Relaxed structures: Hf6NiTe2

In Hf6NiTe2, one Te atom in 6 was replaced by P, Se or Br. All runs used one cell of 27 atoms, in which the atoms and the lattice relaxed.

Hf6NiTe2 (P31m), relaxed in HSE06:
{"group": "P31m", "cell": {"a": 7.612, "c": 3.661}, "sites": [["Hf", "3c", 0, 0.2371, 0.5], ["Hf", "3c", 0, 0.5959, 0.0002], ["Ni", "1a", 0, 0, 0.9992], ["Te", "2b", "1/3", "2/3", 0.5]]}

Hf6NiTe2 (P31m), relaxed in HSEsol:
{"group": "P31m", "cell": {"a": 7.549, "c": 3.627}, "sites": [["Hf", "3c", 0, 0.4042, 0.9996], ["Hf", "3c", 0, 0.7627, 0.5002], ["Ni", "1a", 0, 0, 0.0008], ["Te", "2b", "1/3", "2/3", 0.4998]]}

P substituting for Te in Hf6NiTe2 (P31m), 1 in 6, relaxed in r2SCAN:
{"group": "R3", "cell": {"a": 13.092, "c": 10.907}, "sites": [["Hf", "9b", 0.0773, 0.2477, 0.1659], ["Hf", "9b", 0.0779, 0.254, 0.5003], ["Hf", "9b", 0.0788, 0.4923, 0.5006], ["Hf", "9b", 0.1904, 0.1287, 0.3259], ["Hf", "9b", 0.1905, 0.1285, 0.0072], ["Hf", "9b", 0.1992, 0.7321, 0.3333], ["Ni", "9b", 0.0012, 0.3333, 0.0003], ["P", "3a", 0, 0, 0.1667], ["Te", "3a", 0, 0, 0.5002], ["Te", "3a", 0, 0, 0.8331], ["Te", "9b", 0.0004, 0.6683, 0.4999]]}

P substituting for Te in Hf6NiTe2 (P31m), 1 in 6, relaxed in PBEsol:
{"group": "R3", "cell": {"a": 13.019, "c": 10.776}, "sites": [["Hf", "9b", 0.0775, 0.2469, 0.4991], ["Hf", "9b", 0.0784, 0.2535, 0.8337], ["Hf", "9b", 0.0793, 0.4932, 0.8339], ["Hf", "9b", 0.1903, 0.1283, 0.6596], ["Hf", "9b", 0.1904, 0.1282, 0.3402], ["Hf", "9b", 0.1994, 0.7327, 0.6667], ["Ni", "9b", 0.0013, 0.3336, 0.3336], ["P", "3a", 0, 0, 0.5001], ["Te", "3a", 0, 0, 0.166], ["Te", "3a", 0, 0, 0.8339], ["Te", "9b", 0.0003, 0.6682, 0.8332]]}

P substituting for Te in Hf6NiTe2 (P31m), 1 in 6, relaxed in HSE06:
{"group": "R3", "cell": {"a": 13.118, "c": 10.88}, "sites": [["Hf", "9b", 0.0773, 0.248, 0.4993], ["Hf", "9b", 0.078, 0.2541, 0.8335], ["Hf", "9b", 0.0789, 0.4923, 0.834], ["Hf", "9b", 0.1904, 0.1292, 0.6595], ["Hf", "9b", 0.1905, 0.1291, 0.3403], ["Hf", "9b", 0.1987, 0.7312, 0.6666], ["Ni", "9b", 0.0001, 0.3344, 0.0003], ["P", "3a", 0, 0, 0.5], ["Te", "3a", 0, 0, 0.1665], ["Te", "3a", 0, 0, 0.8335], ["Te", "9b", 0.0003, 0.6681, 0.8332]]}

P substituting for Te in Hf6NiTe2 (P31m), 1 in 6, relaxed in HSEsol:
{"group": "R3", "cell": {"a": 13.01, "c": 10.783}, "sites": [["Hf", "9b", 0.0772, 0.2478, 0.1659], ["Hf", "9b", 0.078, 0.2541, 0.5003], ["Hf", "9b", 0.079, 0.4925, 0.5006], ["Hf", "9b", 0.1904, 0.1293, 0.3264], ["Hf", "9b", 0.1908, 0.1294, 0.0065], ["Hf", "9b", 0.1987, 0.7311, 0.3335], ["Ni", "9b", 0, 0.3344, 0.667], ["P", "3a", 0, 0, 0.1664], ["Te", "3a", 0, 0, 0.5003], ["Te", "3a", 0, 0, 0.8332], ["Te", "9b", 0.0001, 0.6681, 0.4999]]}

Se substituting for Te in Hf6NiTe2 (P31m), 1 in 6, relaxed in r2SCAN:
{"group": "R3", "cell": {"a": 13.111, "c": 10.944}, "sites": [["Hf", "9b", 0.0782, 0.2509, 0.166], ["Hf", "9b", 0.0782, 0.2539, 0.5001], ["Hf", "9b", 0.0788, 0.492, 0.5005], ["Hf", "9b", 0.1944, 0.1316, 0.33], ["Hf", "9b", 0.1947, 0.1317, 0.0032], ["Hf", "9b", 0.1989, 0.7318, 0.3334], ["Ni", "9b", 0.0008, 0.3337, 0.0002], ["Se", "3a", 0, 0, 0.1667], ["Te", "3a", 0, 0, 0.5001], ["Te", "3a", 0, 0, 0.8334], ["Te", "9b", 0.0003, 0.6679, 0.5]]}

Se substituting for Te in Hf6NiTe2 (P31m), 1 in 6, relaxed in PBEsol:
{"group": "R3", "cell": {"a": 13.032, "c": 10.817}, "sites": [["Hf", "9b", 0.0786, 0.2502, 0.1659], ["Hf", "9b", 0.0787, 0.2534, 0.5002], ["Hf", "9b", 0.0792, 0.4929, 0.5004], ["Hf", "9b", 0.1943, 0.1313, 0.33], ["Hf", "9b", 0.1945, 0.1312, 0.0032], ["Hf", "9b", 0.1992, 0.7324, 0.3334], ["Ni", "9b", 0.001, 0.3338, 0.0002], ["Se", "3a", 0, 0, 0.1668], ["Te", "3a", 0, 0, 0.5004], ["Te", "3a", 0, 0, 0.833], ["Te", "9b", 0.0003, 0.6678, 0.5]]}

Se substituting for Te in Hf6NiTe2 (P31m), 1 in 6, relaxed in HSE06:
{"group": "R3", "cell": {"a": 13.125, "c": 10.934}, "sites": [["Hf", "9b", 0.0782, 0.2511, 0.1661], ["Hf", "9b", 0.0783, 0.2539, 0.5], ["Hf", "9b", 0.0787, 0.4919, 0.5006], ["Hf", "9b", 0.1941, 0.1321, 0.3301], ["Hf", "9b", 0.1943, 0.1322, 0.003], ["Hf", "9b", 0.1984, 0.7308, 0.3333], ["Ni", "9b", 0.0007, 0.3337, 0.0003], ["Se", "3a", 0, 0, 0.1667], ["Te", "3a", 0, 0, 0.5002], ["Te", "3a", 0, 0, 0.8332], ["Te", "9b", 0.0002, 0.6677, 0.4999]]}

Se substituting for Te in Hf6NiTe2 (P31m), 1 in 6, relaxed in HSEsol:
{"group": "R3", "cell": {"a": 13.015, "c": 10.836}, "sites": [["Hf", "9b", 0.0782, 0.2509, 0.4994], ["Hf", "9b", 0.0783, 0.2538, 0.8334], ["Hf", "9b", 0.0788, 0.4921, 0.8339], ["Hf", "9b", 0.1939, 0.1321, 0.6634], ["Hf", "9b", 0.1943, 0.1322, 0.3363], ["Hf", "9b", 0.1984, 0.7308, 0.6667], ["Ni", "9b", 0.0008, 0.3337, 0.3336], ["Se", "3a", 0, 0, 0.5], ["Te", "3a", 0, 0, 0.1666], ["Te", "3a", 0, 0, 0.8336], ["Te", "9b", 0.0001, 0.6678, 0.8333]]}

Br substituting for Te in Hf6NiTe2 (P31m), 1 in 6, relaxed in r2SCAN:
{"group": "R3", "cell": {"a": 13.141, "c": 10.956}, "sites": [["Br", "3a", 0, 0, 0.1669], ["Hf", "9b", 0.0785, 0.2537, 0.5], ["Hf", "9b", 0.0787, 0.4918, 0.5005], ["Hf", "9b", 0.0794, 0.2537, 0.1658], ["Hf", "9b", 0.198, 0.1346, 0.3324], ["Hf", "9b", 0.1985, 0.1346, 0.0008], ["Hf", "9b", 0.1987, 0.1343, 0.6669], ["Ni", "9b", 0.0003, 0.3328, 0.3334], ["Te", "3a", 0, 0, 0.4989], ["Te", "3a", 0, 0, 0.8349], ["Te", "9b", 0.0005, 0.668, 0.5]]}

Br substituting for Te in Hf6NiTe2 (P31m), 1 in 6, relaxed in PBEsol:
{"group": "R3", "cell": {"a": 13.062, "c": 10.831}, "sites": [["Br", "3a", 0, 0, 0.5001], ["Hf", "9b", 0.0789, 0.2533, 0.8334], ["Hf", "9b", 0.0792, 0.4928, 0.8338], ["Hf", "9b", 0.0799, 0.2531, 0.4991], ["Hf", "9b", 0.1978, 0.134, 0.6653], ["Hf", "9b", 0.1982, 0.1338, 0.3346], ["Hf", "9b", 0.1988, 0.1338, 0.0001], ["Ni", "9b", 0.0002, 0.3327, 0.6668], ["Te", "3a", 0, 0, 0.168], ["Te", "3a", 0, 0, 0.8324], ["Te", "9b", 0.0007, 0.6681, 0.8334]]}

Br substituting for Te in Hf6NiTe2 (P31m), 1 in 6, relaxed in HSE06:
{"group": "R3", "cell": {"a": 13.153, "c": 10.949}, "sites": [["Br", "3a", 0, 0, 0.1669], ["Hf", "9b", 0.0785, 0.2536, 0.4998], ["Hf", "9b", 0.0786, 0.4917, 0.5007], ["Hf", "9b", 0.0793, 0.4921, 0.8325], ["Hf", "9b", 0.1972, 0.1348, 0.3324], ["Hf", "9b", 0.198, 0.1351, 0.0006], ["Hf", "9b", 0.1982, 0.1349, 0.6669], ["Ni", "9b", 0.0004, 0.3342, 0.0002], ["Te", "3a", 0, 0, 0.4993], ["Te", "3a", 0, 0, 0.8347], ["Te", "9b", 0.0004, 0.6679, 0.5]]}

Br substituting for Te in Hf6NiTe2 (P31m), 1 in 6, relaxed in HSEsol:
{"group": "R3", "cell": {"a": 13.034, "c": 10.853}, "sites": [["Br", "3a", 0, 0, 0.4999], ["Hf", "9b", 0.0785, 0.2537, 0.8332], ["Hf", "9b", 0.0786, 0.4918, 0.8338], ["Hf", "9b", 0.0794, 0.2536, 0.4992], ["Hf", "9b", 0.1965, 0.1345, 0.6655], ["Hf", "9b", 0.1971, 0.1347, 0.3343], ["Hf", "9b", 0.1983, 0.1349, 0.0001], ["Ni", "9b", 0.0001, 0.3327, 0.6669], ["Te", "3a", 0, 0, 0.1676], ["Te", "3a", 0, 0, 0.8328], ["Te", "9b", 0.0004, 0.6679, 0.8334]]}
